Relaxed structures: MgZn2

In MgZn2, one Zn atom in 16 was replaced by Li, Ga or Ag. All runs used one cell of 24 atoms, in which the atoms and the lattice relaxed.

Li substituting for Zn in MgZn2 (Fd-3m), 1 in 16, relaxed in PBE (VASP):
{"group": "R-3m", "cell": {"a": 10.447, "c": 12.773}, "sites": [["Li", "3b", 0, 0, 0.5], ["Mg", "6c", 0, 0, 0.1249], ["Mg", "18h", 0.0003, 0.5002, 0.8753], ["Zn", "9d", 0, 0.5, 0.5], ["Zn", "18f", 0, 0.2509, 0], ["Zn", "18h", 0.0828, 0.1657, 0.6661]]}

Ga substituting for Zn in MgZn2 (Fd-3m), 1 in 16, relaxed in PBE (VASP):
{"group": "R-3m", "cell": {"a": 10.446, "c": 12.879}, "sites": [["Ga", "3b", 0, 0, 0.5], ["Mg", "6c", 0, 0, 0.1242], ["Mg", "18h", 0.001, 0.5005, 0.8756], ["Zn", "9d", 0, 0.5, 0.5], ["Zn", "18f", 0, 0.2508, 0], ["Zn", "18h", 0.0836, 0.1672, 0.6687]]}

Ag substituting for Zn in MgZn2 (Fd-3m), 1 in 16, relaxed in PBE (VASP):
{"group": "R-3m", "cell": {"a": 10.452, "c": 12.866}, "sites": [["Ag", "3b", 0, 0, 0.5], ["Mg", "6c", 0, 0, 0.1239], ["Mg", "18h", 0.0006, 0.5003, 0.1251], ["Zn", "9d", 0, 0.5, 0.5], ["Zn", "18f", 0, 0.2498, 0], ["Zn", "18h", 0.0837, 0.1674, 0.6709]]}
